Relaxed structures: MoCrPt14

One point defect at a time was put into MoCrPt14: Pt vacancy (site 2 of 5); Pt vacancy (site 3 of 5); Cr-on-Pt antisite (site 3 of 5). The perfect cell has 32 atoms. Its lattice was held, and the atoms relaxed.

MoCrPt14 (P4/mmm), spin-polarized, relaxed in r2SCAN+rVV10:
{"group": "P4/mmm", "cell": {"a": 5.51, "c": 7.895}, "sites": [["Cr", "1c", 0.5, 0.5, 0], ["Mo", "1a", 0, 0, 0], ["Pt", "1b", 0, 0, 0.5], ["Pt", "1d", 0.5, 0.5, 0.5], ["Pt", "2e", 0, 0.5, 0.5], ["Pt", "2f", 0, 0.5, 0], ["Pt", "8r", 0.2496, 0.2496, 0.2422]]}

A neutral Pt vacancy (site 2 of 5) in MoCrPt14 (P4/mmm), 32-atom cell, spin-polarized, relaxed in r2SCAN:
{"group": "I4/mmm", "cell": {"a": 7.821, "c": 15.854}, "sites": [["Cr", "4e", 0, 0, 0.2488], ["Mo", "4d", 0, 0.5, 0.25], ["Pt", "2b", 0, 0, 0.5], ["Pt", "4c", 0, 0.5, 0], ["Pt", "8f", 0.25, 0.25, 0.25], ["Pt", "8h", 0.2497, 0.2497, 0], ["Pt", "16n", 0, 0.2455, 0.1258], ["Pt", "16n", 0, 0.2537, 0.3709]]}

A neutral Pt vacancy (site 2 of 5) in MoCrPt14 (P4/mmm), 32-atom cell, spin-polarized, relaxed in PBEsol:
{"group": "I4/mmm", "cell": {"a": 7.78, "c": 15.71}, "sites": [["Cr", "4e", 0, 0, 0.2487], ["Mo", "4d", 0, 0.5, 0.25], ["Pt", "2b", 0, 0, 0.5], ["Pt", "4c", 0, 0.5, 0], ["Pt", "8f", 0.25, 0.25, 0.25], ["Pt", "8h", 0.2492, 0.2492, 0], ["Pt", "16n", 0, 0.2454, 0.1263], ["Pt", "16n", 0, 0.2524, 0.3709]]}

A neutral Pt vacancy (site 2 of 5) in MoCrPt14 (P4/mmm), 32-atom cell, spin-polarized, relaxed in r2SCAN+rVV10:
{"group": "I4/mmm", "cell": {"a": 7.793, "c": 15.789}, "sites": [["Cr", "4e", 0, 0, 0.249], ["Mo", "4d", 0, 0.5, 0.25], ["Pt", "2b", 0, 0, 0.5], ["Pt", "4c", 0, 0.5, 0], ["Pt", "8f", 0.25, 0.25, 0.25], ["Pt", "8h", 0.2492, 0.2492, 0], ["Pt", "16n", 0, 0.2454, 0.1257], ["Pt", "16n", 0, 0.2534, 0.3711]]}

A neutral Pt vacancy (site 3 of 5) in MoCrPt14 (P4/mmm), 32-atom cell, spin-polarized, relaxed in r2SCAN:
{"group": "Fmmm", "cell": {"a": 11.06, "b": 11.06, "c": 15.854}, "sites": [["Cr", "8d", 0.25, 0, 0.25], ["Mo", "8c", 0, 0.25, 0.25], ["Pt", "4a", 0, 0, 0], ["Pt", "8e", 0.25, 0.25, 0], ["Pt", "8f", 0.25, 0.25, 0.25], ["Pt", "8g", 0.2455, 0, 0.5], ["Pt", "8h", 0, 0.2418, 0.5], ["Pt", "8i", 0, 0, 0.2502], ["Pt", "32p", 0.1238, 0.1238, 0.3724], ["Pt", "32p", 0.1247, 0.1261, 0.1276]]}

A neutral Pt vacancy (site 3 of 5) in MoCrPt14 (P4/mmm), 32-atom cell, spin-polarized, relaxed in PBEsol:
{"group": "Fmmm", "cell": {"a": 11.002, "b": 11.002, "c": 15.71}, "sites": [["Cr", "8d", 0.25, 0, 0.25], ["Mo", "8c", 0, 0.25, 0.25], ["Pt", "4a", 0, 0, 0], ["Pt", "8e", 0.25, 0.25, 0], ["Pt", "8f", 0.25, 0.25, 0.25], ["Pt", "8g", 0.2451, 0, 0.5], ["Pt", "8h", 0, 0.2429, 0.5], ["Pt", "8i", 0, 0, 0.2504], ["Pt", "32p", 0.1242, 0.1237, 0.3722], ["Pt", "32p", 0.1252, 0.1255, 0.1279]]}

A neutral Pt vacancy (site 3 of 5) in MoCrPt14 (P4/mmm), 32-atom cell, spin-polarized, relaxed in r2SCAN+rVV10:
{"group": "Fmmm", "cell": {"a": 11.021, "b": 11.021, "c": 15.789}, "sites": [["Cr", "8d", 0.25, 0, 0.25], ["Mo", "8c", 0, 0.25, 0.25], ["Pt", "4a", 0, 0, 0], ["Pt", "8e", 0.25, 0.25, 0], ["Pt", "8f", 0.25, 0.25, 0.25], ["Pt", "8g", 0.2449, 0, 0.5], ["Pt", "8h", 0, 0.2414, 0.5], ["Pt", "8i", 0, 0, 0.25], ["Pt", "32p", 0.1238, 0.1236, 0.3725], ["Pt", "32p", 0.1248, 0.1261, 0.1274]]}

A neutral Cr-on-Pt antisite (site 3 of 5) in MoCrPt14 (P4/mmm), 32-atom cell, spin-polarized, relaxed in r2SCAN:
{"group": "Fmmm", "cell": {"a": 11.06, "b": 11.06, "c": 15.854}, "sites": [["Cr", "4b", 0, 0, 0.5], ["Cr", "8d", 0.25, 0, 0.25], ["Mo", "8c", 0, 0.25, 0.25], ["Pt", "4a", 0, 0, 0], ["Pt", "8e", 0.25, 0.25, 0], ["Pt", "8f", 0.25, 0.25, 0.25], ["Pt", "8g", 0.2449, 0, 0.5], ["Pt", "8h", 0, 0.2437, 0.5], ["Pt", "8i", 0, 0, 0.2494], ["Pt", "32p", 0.1243, 0.1245, 0.3714], ["Pt", "32p", 0.1247, 0.1256, 0.1277]]}

A neutral Cr-on-Pt antisite (site 3 of 5) in MoCrPt14 (P4/mmm), 32-atom cell, spin-polarized, relaxed in PBEsol:
{"group": "Fmmm", "cell": {"a": 11.002, "b": 11.002, "c": 15.71}, "sites": [["Cr", "4b", 0, 0, 0.5], ["Cr", "8d", 0.25, 0, 0.25], ["Mo", "8c", 0, 0.25, 0.25], ["Pt", "4a", 0, 0, 0], ["Pt", "8e", 0.25, 0.25, 0], ["Pt", "8f", 0.25, 0.25, 0.25], ["Pt", "8g", 0.2441, 0, 0.5], ["Pt", "8h", 0, 0.2434, 0.5], ["Pt", "8i", 0, 0, 0.2493], ["Pt", "32p", 0.1241, 0.1239, 0.3717], ["Pt", "32p", 0.1251, 0.1253, 0.1279]]}

A neutral Cr-on-Pt antisite (site 3 of 5) in MoCrPt14 (P4/mmm), 32-atom cell, spin-polarized, relaxed in r2SCAN+rVV10:
{"group": "Fmmm", "cell": {"a": 11.021, "b": 11.021, "c": 15.789}, "sites": [["Cr", "4b", 0, 0, 0.5], ["Cr", "8d", 0.25, 0, 0.25], ["Mo", "8c", 0, 0.25, 0.25], ["Pt", "4a", 0, 0, 0], ["Pt", "8e", 0.25, 0.25, 0], ["Pt", "8f", 0.25, 0.25, 0.25], ["Pt", "8g", 0.245, 0, 0.5], ["Pt", "8h", 0, 0.2439, 0.5], ["Pt", "8i", 0, 0, 0.2494], ["Pt", "32p", 0.1243, 0.1244, 0.3715], ["Pt", "32p", 0.1248, 0.1255, 0.1276]]}
